Relaxed structures: PdSeS

One point defect at a time was put into PdSeS: Se vacancy; Pd vacancy (site 1 of 2). The perfect cell has 24 atoms. Its lattice was held, and the atoms relaxed.

PdSeS (P21/c), relaxed in rev-vdW-DF2 (VASP):
{"group": "P2_1/c", "cell": {"a": 5.655, "b": 5.75, "c": 7.457, "beta": 91.48}, "sites": [["Pd", "2a", 0, 0, 0], ["Pd", "2d", 0.5, 0, 0.5], ["S", "4e", 0.1049, 0.6154, 0.9242], ["Se", "4e", 0.3889, 0.1118, 0.8901]]}

A neutral Se vacancy in PdSeS (P21/c), 24-atom cell, relaxed in rev-vdW-DF2 (VASP):
23
Lattice="-5.6545 5.7504 0.0685 -5.6545 -5.7504 0.0685 5.5527 0 7.3876" pbc="T T T"
Pd -5.574 -5.721 0.18
S -6.269 -2.16 0.589
S -6.276 3.492 0.584
Se -2.202 0.659 0.811
Se -3.506 -2.298 2.899
Se -3.491 3.511 2.973
S -5.151 0.625 3.188
S 0.552 0.63 3.16
Pd -2.917 -0.045 3.724
Pd -0.065 2.84 3.747
Pd 2.76 -0.032 3.791
Pd -5.717 2.848 3.8
S -0.679 -0.685 4.299
S -6.306 -0.684 4.398
Se -2.29 -3.518 4.597
Se -2.29 2.17 4.593
Se 2.047 -0.654 6.659
S 0.504 2.274 6.821
S 0.483 -3.56 6.88
Se -3.177 -0.327 7.022
Pd -0.249 0.008 7.223
Pd -2.947 2.819 7.358
Pd -2.897 -2.832 7.471

A neutral Pd vacancy (site 1 of 2) in PdSeS (P21/c), 24-atom cell, relaxed in rev-vdW-DF2 (VASP):
23
Lattice="-5.6545 5.7504 0.0685 -5.6545 -5.7504 0.0685 5.5527 0 7.3876" pbc="T T T"
Pd -2.827 -2.875 0.034
Pd 0 0 0
Pd -2.827 2.875 0.034
Pd -5.654 0 0.069
S -6.259 3.521 0.629
S -6.242 -2.208 0.667
Se -7.859 0.646 0.944
Se -2.233 0.615 0.85
Se -3.54 3.605 2.858
S 0.453 0.69 2.995
Se -3.424 -2.317 3.087
S -5.126 0.615 3.34
Pd -0.051 -2.875 3.728
Pd -0.051 2.875 3.728
Pd -2.878 0 3.762
S -0.63 -0.615 4.185
Se -2.332 2.317 4.437
S -6.209 -0.69 4.53
Se -2.216 -3.605 4.667
Se 2.102 -0.646 6.581
Se -3.524 -0.615 6.675
S 0.503 -3.521 6.896
S 0.485 2.208 6.858
